Crystal record: TaRe3S4Te4 (Pm)

TaRe3S4Te4 was derived from TaMo3S4Te4 (Pm; itself made from MoS2 by substitution) by replacing Mo by Re.

We optimised the atoms and lattice with plane-wave r2SCAN+D3(BJ) in VASP, keeping the symmetry.

Computing times, on virtual CPUs of a shared AMD EPYC server
Method | k-points | One run
r2SCAN+D3(BJ) (VASP) | 5×9×2 | not given
r2SCAN+D3(BJ) (GPAW) | 5×9×2 | 4.1 min on 8 CPUs
r2SCAN+rVV10 (VASP) | 5×9×2 | not given
One run is the wall time to compute the 12-atom cell from scratch, at fixed geometry with those k-points, plus any analysis of its bands, orbitals and charges, which differs between methods.

A machine-learned potential finds that this structure, once disturbed, distorts and gains at least 6 meV per atom. The formation energy's elemental references include the S8 molecule. The density of states is a broadened average over interpolated bands, and can be 20% or more from the value at the Fermi level itself.

Monoclinic, Pm (No. 6), with a = 5.854 Å, b = 3.276 Å, c = 13.654 Å, β = 91.9°
S 1b (0.688, 1/2, 0.3897), 1a (0.835, 0, 0.6310), 1a (0.165, 0, 0.3638), 1b (0.343, 1/2, 0.8459)
Re 1a (0.786, 0, 0.2727), 1a (0.168, 0, 0.7402), 1b (0.384, 1/2, 0.2713)
Te 1b (0.647, 1/2, 0.1179), 1a (0.858, 0, 0.8827), 1b (0.316, 1/2, 0.5982), 1a (0.142, 0, 0.1475)
Ta 1b (0.666, 1/2, 0.7391)

Property | r2SCAN+D3(BJ)
Formation energy (eV/atom) | −0.390
Volume per atom (Å³) | 21.81
Density of states within 0.4 eV of E_F (states/eV per atom) | 0.20

It has no band gap in r2SCAN+D3(BJ), and the states at the Fermi level are mainly Re d.